Relaxed structures: InAl2P3

Biaxial strain was applied to InAl2P3 in the (001) plane. Positive strain is tensile. Indices refer to the conventional cell of the ordered crystal (Cmc21). The atoms and the rest of the lattice relaxed, so that the only stress is the imposed one.

InAl2P3 (Cmc21), -0.75% biaxial strain in the (001) plane, relaxed in PBE (VASP):
{"group": "Cmc2_1", "cell": {"a": 11.862, "b": 6.852, "c": 6.566}, "sites": [["Al", "8b", 0.1695, 0.164, 0.0058], ["In", "4a", 0, 0.3272, 0.5042], ["P", "4a", 0, 0.3139, 0.1131], ["P", "8b", 0.1769, 0.1566, 0.6415]]}

InAl2P3 (Cmc21), -1.5% biaxial strain in the (001) plane, relaxed in PBE (VASP):
{"group": "Cmc2_1", "cell": {"a": 11.773, "b": 6.8, "c": 6.592}, "sites": [["Al", "8b", 0.1696, 0.164, 0.9949], ["In", "4a", 0, 0.327, 0.4971], ["P", "4a", 0, 0.314, 0.8861], ["P", "8b", 0.1768, 0.1565, 0.3575]]}

InAl2P3 (Cmc21), -2.25% biaxial strain in the (001) plane, relaxed in PBE (VASP):
{"group": "Cmc2_1", "cell": {"a": 11.683, "b": 6.749, "c": 6.617}, "sites": [["Al", "8b", 0.1698, 0.1639, 0.0044], ["In", "4a", 0, 0.3267, 0.5014], ["P", "4a", 0, 0.314, 0.1145], ["P", "8b", 0.1768, 0.1565, 0.6436]]}

InAl2P3 (Cmc21), -2.25% biaxial strain in the (001) plane, other dimensions held, relaxed in PBE (VASP):
{"group": "Cmc2_1", "cell": {"a": 11.683, "b": 6.749, "c": 6.543}, "sites": [["Al", "8b", 0.1697, 0.336, 0.505], ["In", "4a", 0, 0.1733, 0.0027], ["P", "4a", 0, 0.1859, 0.6138], ["P", "8b", 0.1769, 0.3436, 0.1428]]}
